Hexagonal AgGaGe from first principles

AgGaGe was built from LiGaGe (P63mc) by replacing Li by Ag.

The DFT code relaxed the cell in PBEsol, with the DFT code's soft PAW datasets, plane waves to 420 eV, Gaussian smearing of 0.1 eV. A copy was also relaxed with the machine-learned potential PET-OMat-S.

Computing times, on virtual CPUs of a shared Intel Xeon (Granite Rapids) server
Method | k-points | One run
PBEsol | 10×10×5 | 53 s on 1 CPU
PET-OMat-S | n/a | under 1 s on 1 CPU
One run is the wall time to compute the 6-atom cell from scratch, at fixed geometry with those k-points, plus any analysis of its bands, orbitals and charges, which differs between methods.

A machine-learned potential finds that this structure, once disturbed, distorts and gains at least 46 meV per atom. The plasma energy is the unscreened one, from the bands' slopes on the Fermi surface, which was sampled on a fine grid of its own, and not on the k-mesh. It is not the plasmon's energy, which is shifted by transitions between bands. Among metals that have been measured, Drude fits to optical data mostly come within 10% of such values for simple and noble metals. They are up to about 40% lower for transition metals and their compounds, and lower still for strongly correlated ones. The mean over directions is a root mean square. The product ρλ of resistivity and mean free path follows from the Fermi surface alone, which was sampled on a fine grid of its own, and not on the k-mesh. It assumes one mean free path λ for all electrons, and gives neither ρ nor λ by itself. The smaller it is, the less resistivity a thin film's or wire's surfaces add. As a guide to real films it is rough: among metals that have been measured, fits to resistivity against thickness match it for some, and are larger for most, at times tenfold. The mean over directions is a harmonic one.

Hexagonal, P63mc (No. 186), with a = 4.165 Å, c = 7.450 Å
Ag 2a (0, 0, 0.248)
Ga 2b (1/3, 2/3, 0.068)
Ge 2b (1/3, 2/3, 0.434)

At 0 K, PBEsol finds it unstable against strain. In PBEsol it is unstable against its elements.

Property | Method and value
Formation energy (eV/atom) | PBEsol gives 0.177, PET-OMat-S gives 0.164
Volume per atom (Å³) | PBEsol gives 18.66, PET-OMat-S gives 19.77
Drude plasma energy (mean over directions), in eV | PBEsol gives 6.23
Resistivity times mean free path, ρλ (mean over directions), in 10⁻¹⁶ Ω m² | PBEsol gives 11.8

It has no band gap in PBEsol.